Relaxed structures: IrO2

A uniaxial stress strained IrO2 along [100]. Positive strain is tensile. The atoms and the rest of the lattice relaxed, so that the only stress is the imposed one.

IrO2 (P42/mnm), relaxed in rev-vdW-DF2 (VASP):
{"group": "P4_2/mnm", "cell": {"a": 4.512, "c": 3.19}, "sites": [["Ir", "2a", 0, 0, 0], ["O", "4f", 0.1911, 0.8089, 0.5]]}

IrO2 (P42/mnm), relaxed in OFR2 (VASP):
{"group": "P4_2/mnm", "cell": {"a": 4.495, "c": 3.175}, "sites": [["Ir", "2a", 0, 0, 0], ["O", "4f", 0.191, 0.809, 0.5]]}

IrO2 (P42/mnm), relaxed in revTPSS (VASP):
{"group": "P4_2/mnm", "cell": {"a": 4.511, "c": 3.19}, "sites": [["Ir", "2a", 0, 0, 0], ["O", "4f", 0.1908, 0.8092, 0.5]]}

IrO2 (P42/mnm), -2% uniaxial strain along [100], relaxed in r2SCAN (our DFT code):
{"group": "Pnnm", "cell": {"a": 4.398, "b": 4.557, "c": 3.166}, "sites": [["Ir", "2a", 0, 0, 0], ["O", "4g", 0.1947, 0.8122, 0.5]]}

IrO2 (P42/mnm), -2% uniaxial strain along [100], relaxed in PBEsol (our DFT code):
{"group": "Pnnm", "cell": {"a": 4.382, "b": 4.542, "c": 3.158}, "sites": [["Ir", "2a", 0, 0, 0], ["O", "4g", 0.1942, 0.8122, 0.5]]}

IrO2 (P42/mnm), -2% uniaxial strain along [100], relaxed in OFR2 (VASP):
{"group": "Pnnm", "cell": {"a": 4.405, "b": 4.568, "c": 3.179}, "sites": [["Ir", "2a", 0, 0, 0], ["O", "4g", 0.1949, 0.813, 0.5]]}

IrO2 (P42/mnm), -2% uniaxial strain along [100], relaxed in revTPSS (VASP):
{"group": "Pnnm", "cell": {"a": 4.42, "b": 4.582, "c": 3.194}, "sites": [["Ir", "2a", 0, 0, 0], ["O", "4g", 0.1943, 0.8129, 0.5]]}

IrO2 (P42/mnm), -2% uniaxial strain along [100], relaxed in HSE06 (our DFT code):
{"group": "Pnnm", "cell": {"a": 4.383, "b": 4.538, "c": 3.139}, "sites": [["Ir", "2a", 0, 0, 0], ["O", "4g", 0.1947, 0.8111, 0.5]]}

IrO2 (P42/mnm), -1% uniaxial strain along [100], relaxed in OFR2 (VASP):
{"group": "Pnnm", "cell": {"a": 4.45, "b": 4.532, "c": 3.177}, "sites": [["Ir", "2a", 0, 0, 0], ["O", "4g", 0.1929, 0.811, 0.5]]}

IrO2 (P42/mnm), -1% uniaxial strain along [100], relaxed in revTPSS (VASP):
{"group": "Pnnm", "cell": {"a": 4.465, "b": 4.547, "c": 3.192}, "sites": [["Ir", "2a", 0, 0, 0], ["O", "4g", 0.1926, 0.8111, 0.5]]}

IrO2 (P42/mnm), +1% uniaxial strain along [100], relaxed in OFR2 (VASP):
{"group": "Pnnm", "cell": {"a": 4.459, "b": 4.54, "c": 3.173}, "sites": [["Ir", "2a", 0, 0, 0], ["O", "4g", 0.193, 0.8107, 0.5]]}

IrO2 (P42/mnm), +1% uniaxial strain along [100], relaxed in revTPSS (VASP):
{"group": "Pnnm", "cell": {"a": 4.474, "b": 4.556, "c": 3.188}, "sites": [["Ir", "2a", 0, 0, 0], ["O", "4g", 0.1928, 0.8108, 0.5]]}

IrO2 (P42/mnm), +2% uniaxial strain along [100], relaxed in rev-vdW-DF2 (VASP):
{"group": "Pnnm", "cell": {"a": 4.437, "b": 4.602, "c": 3.186}, "sites": [["Ir", "2a", 0, 0, 0], ["O", "4g", 0.1953, 0.8125, 0.5]]}

IrO2 (P42/mnm), +2% uniaxial strain along [100], relaxed in OFR2 (VASP):
{"group": "Pnnm", "cell": {"a": 4.421, "b": 4.585, "c": 3.171}, "sites": [["Ir", "2a", 0, 0, 0], ["O", "4g", 0.1951, 0.8123, 0.5]]}

IrO2 (P42/mnm), +2% uniaxial strain along [100], relaxed in revTPSS (VASP):
{"group": "Pnnm", "cell": {"a": 4.436, "b": 4.601, "c": 3.185}, "sites": [["Ir", "2a", 0, 0, 0], ["O", "4g", 0.1947, 0.8123, 0.5]]}

IrO2 (P42/mnm), +2% uniaxial strain along [100], relaxed in HISS+SOC (our DFT code):
{"group": "Pnnm", "cell": {"a": 4.41, "b": 4.566, "c": 3.112}, "sites": [["Ir", "2a", 0, 0, 0], ["O", "4g", 0.197, 0.8099, 0.5]]}

IrO2 (P42/mnm), +2% uniaxial strain along [100], relaxed in vdW-DF-cx (SIESTA):
{"group": "Pnnm", "cell": {"a": 4.397, "b": 4.565, "c": 3.166}, "sites": [["Ir", "2a", 0, 0, 0], ["O", "4g", 0.1963, 0.8135, 0.5]]}

IrO2 (P42/mnm), +2% uniaxial strain along [100], other dimensions held, relaxed in OFR2 (VASP):
{"group": "Pnnm", "cell": {"a": 4.495, "b": 4.585, "c": 3.175}, "sites": [["Ir", "2a", 0, 0, 0], ["O", "4g", 0.1933, 0.8101, 0.5]]}

IrO2 (P42/mnm), +2% uniaxial strain along [100], other dimensions held, relaxed in revTPSS (VASP):
{"group": "Pnnm", "cell": {"a": 4.511, "b": 4.601, "c": 3.19}, "sites": [["Ir", "2a", 0, 0, 0], ["O", "4g", 0.193, 0.8101, 0.5]]}
